Relaxed structures: Se

In pure Se, one Se atom in 32 was replaced by P, Br or I. All runs used one cell of 32 atoms, in which the atoms and the lattice relaxed.

Se (Pm-3m), relaxed in r2SCAN (our DFT code):
{"group": "Pm-3m", "cell": {"a": 2.814}, "sites": [["Se", "1b", 0.5, 0.5, 0.5]]}

P substituting for Se in Se (Pm-3m), 1 in 32, relaxed in r2SCAN (our DFT code):
{"group": "Im-3m", "cell": {"a": 11.223}, "sites": [["P", "2a", 0, 0, 0], ["Se", "6b", 0, 0, 0.5], ["Se", "8c", 0.25, 0.25, 0.25], ["Se", "12d", 0, 0.25, 0.5], ["Se", "12e", 0, 0, 0.2364], ["Se", "24h", 0, 0.2485, 0.2485]]}

P substituting for Se in Se (Pm-3m), 1 in 32, relaxed in PBEsol (our DFT code):
{"group": "Im-3m", "cell": {"a": 11.109}, "sites": [["P", "2a", 0, 0, 0], ["Se", "6b", 0, 0, 0.5], ["Se", "8c", 0.25, 0.25, 0.25], ["Se", "12d", 0, 0.25, 0.5], ["Se", "12e", 0, 0, 0.2374], ["Se", "24h", 0, 0.2486, 0.2486]]}

P substituting for Se in Se (Pm-3m), 1 in 32, relaxed in HSE06 (our DFT code):
{"group": "Im-3m", "cell": {"a": 11.124}, "sites": [["P", "2a", 0, 0, 0], ["Se", "6b", 0, 0, 0.5], ["Se", "8c", 0.25, 0.25, 0.25], ["Se", "12d", 0, 0.25, 0.5], ["Se", "12e", 0, 0, 0.2356], ["Se", "24h", 0, 0.2483, 0.2483]]}

P substituting for Se in Se (Pm-3m), 1 in 32, relaxed in LDA (CP2K):
{"group": "Im-3m", "cell": {"a": 11.062}, "sites": [["P", "2a", 0, 0, 0], ["Se", "6b", 0, 0, 0.5], ["Se", "8c", 0.25, 0.25, 0.25], ["Se", "12d", 0, 0.25, 0.5], ["Se", "12e", 0, 0, 0.2384], ["Se", "24h", 0, 0.249, 0.249]]}

Br substituting for Se in Se (Pm-3m), 1 in 32, relaxed in r2SCAN (our DFT code):
{"group": "Im-3m", "cell": {"a": 11.298}, "sites": [["Br", "2a", 0, 0, 0], ["Se", "6b", 0, 0, 0.5], ["Se", "8c", 0.25, 0.25, 0.25], ["Se", "12d", 0, 0.25, 0.5], ["Se", "12e", 0, 0, 0.2651], ["Se", "24h", 0, 0.2512, 0.2512]]}

Br substituting for Se in Se (Pm-3m), 1 in 32, relaxed in PBEsol (our DFT code):
{"group": "Im-3m", "cell": {"a": 11.178}, "sites": [["Br", "2a", 0, 0, 0], ["Se", "6b", 0, 0, 0.5], ["Se", "8c", 0.25, 0.25, 0.25], ["Se", "12d", 0, 0.25, 0.5], ["Se", "12e", 0, 0, 0.2632], ["Se", "24h", 0, 0.2509, 0.2509]]}

Br substituting for Se in Se (Pm-3m), 1 in 32, relaxed in HSE06 (our DFT code):
{"group": "Im-3m", "cell": {"a": 11.199}, "sites": [["Br", "2a", 0, 0, 0], ["Se", "6b", 0, 0, 0.5], ["Se", "8c", 0.25, 0.25, 0.25], ["Se", "12d", 0, 0.25, 0.5], ["Se", "12e", 0, 0, 0.2654], ["Se", "24h", 0, 0.2514, 0.2514]]}

Br substituting for Se in Se (Pm-3m), 1 in 32, relaxed in LDA (CP2K):
{"group": "Im-3m", "cell": {"a": 11.131}, "sites": [["Br", "2a", 0, 0, 0], ["Se", "6b", 0, 0, 0.5], ["Se", "8c", 0.25, 0.25, 0.25], ["Se", "12d", 0, 0.25, 0.5], ["Se", "12e", 0, 0, 0.2628], ["Se", "24h", 0, 0.2507, 0.2507]]}

I substituting for Se in Se (Pm-3m), 1 in 32, relaxed in r2SCAN (our DFT code):
{"group": "Im-3m", "cell": {"a": 11.341}, "sites": [["I", "2a", 0, 0, 0], ["Se", "6b", 0, 0, 0.5], ["Se", "8c", 0.25, 0.25, 0.25], ["Se", "12d", 0, 0.25, 0.5], ["Se", "12e", 0, 0, 0.2668], ["Se", "24h", 0, 0.2533, 0.2533]]}

I substituting for Se in Se (Pm-3m), 1 in 32, relaxed in PBEsol (our DFT code):
{"group": "Im-3m", "cell": {"a": 11.219}, "sites": [["I", "2a", 0, 0, 0], ["Se", "6b", 0, 0, 0.5], ["Se", "8c", 0.25, 0.25, 0.25], ["Se", "12d", 0, 0.25, 0.5], ["Se", "12e", 0, 0, 0.265], ["Se", "24h", 0, 0.2527, 0.2527]]}

I substituting for Se in Se (Pm-3m), 1 in 32, relaxed in HISS (our DFT code):
{"group": "Im-3m", "cell": {"a": 11.201}, "sites": [["I", "2a", 0, 0, 0], ["Se", "6b", 0, 0, 0.5], ["Se", "8c", 0.25, 0.25, 0.25], ["Se", "12d", 0, 0.25, 0.5], ["Se", "12e", 0, 0, 0.2679], ["Se", "24h", 0, 0.2541, 0.2541]]}

I substituting for Se in Se (Pm-3m), 1 in 32, relaxed in HSE06 (our DFT code):
{"group": "Im-3m", "cell": {"a": 11.241}, "sites": [["I", "2a", 0, 0, 0], ["Se", "6b", 0, 0, 0.5], ["Se", "8c", 0.25, 0.25, 0.25], ["Se", "12d", 0, 0.25, 0.5], ["Se", "12e", 0, 0, 0.267], ["Se", "24h", 0, 0.2536, 0.2536]]}

I substituting for Se in Se (Pm-3m), 1 in 32, relaxed in LDA (CP2K):
{"group": "Im-3m", "cell": {"a": 11.175}, "sites": [["I", "2a", 0, 0, 0], ["Se", "6b", 0, 0, 0.5], ["Se", "8c", 0.25, 0.25, 0.25], ["Se", "12d", 0, 0.25, 0.5], ["Se", "12e", 0, 0, 0.2651], ["Se", "24h", 0, 0.2525, 0.2525]]}
